Trigonal MgAl2TiO6 from first principles

The starting structure is a calculated one from the Alexandria database (agm004947560).

How was it computed?
Structure relaxed by HSE06 in our DFT code. Also run on that structure: G0W0@HSE06 (VASP). Relaxed separately: r2SCAN (our DFT code) and the machine-learned potential MACE-MPA-0.

Computing times, on virtual CPUs of a shared Intel Xeon server
Method | k-points | One run
HSE06 (our DFT code) | 3×3×3 | 64 s on 1 CPU
r2SCAN (our DFT code) | 7×7×7 | 2.5 min on 1 CPU
mBJ (VASP) | 7×7×7 | not given
TASK (VASP) | 7×7×7 | not given
DD-RSH-CAM (our DFT code) | 4×4×4 | 5.9 min on 1 CPU
G0W0@HSE06 (VASP) | 4×4×4 | not given
evGW0@PBEsol (VASP) | 4×4×4 | not given
G0W0+BSE (VASP) | 6×6×6 | not given
MACE-MPA-0 | n/a | 1 s on 1 CPU
PBEsol+DMFT (w2dynamics) | 8×8×8 | not given
One run is the wall time to compute the 10-atom cell from scratch, at fixed geometry with those k-points, plus any analysis of its bands, orbitals and charges, which differs between methods. One run of DD-RSH-CAM (our DFT code) leaves out the run for its permittivity. Semilocal runs correct the energies, forces and stresses of HSE06 (our DFT code) for a coarse k-mesh, and a single run's time leaves them out. The time of a method with +BSE in its name includes its semilocal bands and screening, but not the run whose gap it borrows. DMFT's k-points and times are for primitive cells, which can have fewer atoms, and one run covers its bands and all the iterations of its loop.

The G0W0@HSE06 gap is rough, as its basis and k-mesh aren't fully converged. The HSE06 k-mesh is coarse, which can put its gap about 0.05 eV off.

Where are the atoms?
{"space_group": "R3 (No. 146, hexagonal axes)", "abc_angstrom": [4.909, 4.909, 13.25], "angles": [90, 90, 120], "sites": [["O", "9b", 0.3193, 0.0144, 0.1155], ["O", "9b", 0.2997, 0.3556, 0.2785], ["Mg", "3a", 0, 0, 0.0005], ["Al", "3a", 0, 0, 0.2135], ["Al", "3a", 0, 0, 0.7099], ["Ti", "3a", 0, 0, 0.505]]}

Mg has 6 O at 2.00 to 2.16 Å; Ti has 6 O at 1.90 to 2.03 Å; Al has 6 O at 1.84 to 2.01 Å.

What does the calculation predict?
Band gap (eV): HSE06 gives 5.31, G0W0@HSE06 gives 6.49, r2SCAN gives 3.90
Formation energy (eV/atom): HSE06 gives −3.084, r2SCAN gives −3.233, MACE-MPA-0 gives −3.088
Volume per atom (Å³): HSE06 gives 9.22, r2SCAN gives 9.26, MACE-MPA-0 gives 9.55
Bulk modulus (GPa): MACE-MPA-0 gives 189
Harmonic-mean hole mass (m_e): r2SCAN gives 1.87
Shear modulus (GPa): MACE-MPA-0 gives 100

In HSE06 the gap is indirect. The self-consistent evGW0@PBEsol in the program VASP gives a band gap of 6.69 eV. Dynamical mean-field theory (PBEsol+DMFT in w2dynamics; U = 4.6 eV and J = 0.57 eV on Ti d; a static U of 8 eV on O p) describes the paramagnet at 600 K. Such results depend on U and J, and a gap is typically 0.6 eV off. The paramagnet is an insulator, whose states are 1% Ti d just below the gap and 88% just above. It has a gap of about 4.8 eV and no large unscreened d moment. Excitons were added by the Bethe-Salpeter equation (G0W0+BSE, in VASP), on PBEsol bands moved rigidly to the gap of G0W0@HSE06. In tests, such excitons' binding energies lay up to 35% above those of published calculations. The ions are held still. In a polar crystal their screening weakens the real binding, at times severalfold if it is well under 1 eV. The equation's k-mesh and limited bands can put its refractive index 5% off, or 10% near the absorption edge. Too narrow a borrowed gap puts the excitons too low by as much, and an index too high. In G0W0+BSE, the lowest direct exciton's binding energy is 1.28 eV, the lowest bright exciton's energy is 5.37 eV and the mean refractive index at 589 nm is 1.94. The binding energy counts from the smallest direct gap, and that exciton is dark or weak.

What is known of its stability?
At 0 K, HSE06 finds no imaginary vibration at the zone centre.